Computed properties of CuSbS2 (R-3m)

The starting structure is that of MgS (Fm-3m), with Mg replaced by equal parts of Cu and Sb in one ordered arrangement.

PBEsol: plane-wave DFT (VASP), gave the structure
PET-OMAD-S: machine-learned potential, relaxed for itself

Computing times, on virtual CPUs of a shared server
Method | k-points | One run
PBEsol (VASP) | 11×11×11 | not given
MS2 (GPAW) | 11×11×11 | 12 min on 6 CPUs
PET-OMAD-S | n/a | under 1 s on 1 CPU
One run is the wall time to compute the 4-atom cell from scratch, at fixed geometry with those k-points, plus any analysis of its bands, orbitals and charges, which differs between methods.

A machine-learned potential finds that this structure, once disturbed, distorts and gains at least 85 meV per atom. The density of states is a broadened average over interpolated bands, and can be 20% or more from the value at the Fermi level itself. The formation energy's elemental references include the S8 molecule. The Fermi velocity is from interpolated bands, which at times puts it 10 to 20% too low.

The crystal is trigonal (R-3m). Its primitive cell in JSON:
{"lattice_angstrom": [[1.8884, 3.2708, 0.0], [-1.8884, 3.2708, 0.0], [0.0, -2.1805, 5.8742]], "species": ["S", "S", "Cu", "Sb"], "fractional": [[0.7382, 0.7382, 0.2147], [0.2618, 0.2618, 0.7853], [0.0, 0.0, 0.0], [0.5, 0.5, 0.5]]}

Property | Method and value
Formation energy (eV/atom) | PBEsol gives −0.159, PET-OMAD-S gives −0.167
Volume per atom (Å³) | PBEsol gives 18.14, PET-OMAD-S gives 18.01
Bulk modulus (GPa) | PET-OMAD-S gives 86
Density of states at E_F (states/eV per atom) | PBEsol gives 0.17
Mean Fermi velocity (10⁵ m/s) | PBEsol gives 4.8

It has no band gap in PBEsol.

A sample of this composition has been made, with a cell that fits Pnma (Esperto et al., 2022).

At 0 K, PET-OMAD-S finds it unstable, with imaginary vibration in a supercell of 32 atoms (down to 83i cm⁻¹).